Crystal record: Be3Mn5Co4O16 (C2)

The starting structure is that of Mn9Zn3O16 (P-4m2), with the Mn on one of its sites replaced by Co, and Zn replaced by Be.

Method
VASP relaxed the atoms and the lattice in PBE+U, with PBE PAW potentials (Be, O, Mn_pv, Co), a 520 eV cutoff, Gaussian smearing of 0.05 eV, U = 3.9 eV on Mn d, U = 3.32 eV on Co d and 4×4×3 k-points along the computed cell's own vectors. r2SCAN was run once at that geometry, with no U, from the same starting spins. The spins are collinear and spin–orbit coupling is left out, so no moment has an orbital part. An atom's moment is the part within a sphere round it, so the atoms' moments needn't add up to the cell's. In a test, such moments on V to Ni lay typically 0.2 to 0.4 μB from measured ordered moments. In a test, a search of spin orders like the one below ended with antiparallel spins for three in four known antiferromagnets, and with parallel ones for seven in eight ferromagnets.

Computing times, on virtual CPUs of a shared Intel Xeon server
Method | k-points | Work | Runs | Total CPU time
PBE+U (VASP) | 4×4×3 | 1 cell of 28 atoms, relaxed | 24 | 18 h
r2SCAN (VASP) | 4×4×3 | 1 cell of 28 atoms, fixed geometry | 1 | 1.8 h
A total includes any relaxation, mostly from another method's geometry, and further runs for band edges, spin states, other properties or references, whose cells and meshes can differ.

The relaxed crystal lies within 0.1 Å of the higher symmetry P-4m2. In a test of crystals so near a higher symmetry, about one in twenty had stopped over 1 meV per atom short of its minimum. The PBE+U formation energy is against the pure elements, each relaxed by the same method but with no U on Mn or Co. It includes the fitted corrections of Wang et al. (2021) that the Materials Project uses: −0.687 eV for each O, −1.668 eV for each Mn and −1.638 eV for each Co. In a test on known compounds, such values lay typically 0.05 eV per atom from measured enthalpies, and over 0.18 in one case of ten. It doesn't show whether the crystal is stable against other compounds.

Structure
The crystal is monoclinic, C2 (No. 5), with a = 7.900 Å, b = 7.895 Å, c = 8.483 Å, β = 90.2°. These and the sites are of the conventional cell, and the computed one has 28 atoms.

Element | Site | Position | Spin moment in PBE+U (μB) | Spin moment in r2SCAN (μB)
Be | 2b | 0, 1.0000, 1/2 | 0.00 | 0.00
Be | 4c | 0.2512, 0.2498, 0.7325 | 0.00 | 0.00
O | 4c | 0.1288, 0.1264, 0.8589 | 0.04 | 0.05
O | 4c | 0.3809, 0.1197, 0.6155 | 0.00 | 0.00
O | 4c | 0.3632, 0.1353, 0.1610 | 0.00 | 0.01
O | 4c | 0.1300, 0.1304, 0.3977 | 0.07 | 0.09
O | 4c | 0.1334, 0.3648, 0.1603 | 0.00 | 0.01
O | 4c | 0.3693, 0.3698, 0.3970 | −0.07 | −0.10
O | 4c | 0.1250, 0.8723, 0.1411 | −0.02 | −0.03
O | 4c | 0.1202, 0.3803, 0.6154 | 0.00 | 0.00
Mn | 4c | 0.1191, 0.1204, 0.1498 | 3.83 | 3.70
Mn | 4c | 0.3769, 0.3788, 0.1483 | −3.77 | −3.63
Mn | 2a | 0, 0.5037, 0 | 4.55 | 4.42
Co | 4c | 0.3727, 0.1269, 0.3906 | 0.03 | 0.03
Co | 4c | 0.1264, 0.3732, 0.3905 | 0.00 | 0.00

Results
Net spin moment of the 28-atom cell: PBE+U gives 5.00 μB, r2SCAN gives 5.00 μB
Formation energy: PBE+U gives −1.938 eV/atom
Volume: PBE+U gives 9.45 Å³ per atom

In PBE+U the state given has antiparallel spins that don't cancel, and a gap at the computed k-points. Its spins started with sizes of 5 μB on Mn. The crystal was first relaxed from a start with parallel spins, and two other patterns of signs were then tried at that geometry. The lower lay 40 meV per atom of Mn below the first state, so it was relaxed in its turn and is the one given. The first had parallel spins, with a net moment of 21.00 μB for this cell. An order that wasn't tried may lie lower. The same was done from high starting moments on Co, which ended 66 meV per atom higher, with up to 3.0 μB on Co. The relaxation kept the symmetry of the atoms and their starting spins. Any distortions of under 0.02 Å were then averaged out. The crystal started in the space group P-4m2 and ended in C2. That change may belong to this one state at 0 K, and need not be seen in a sample.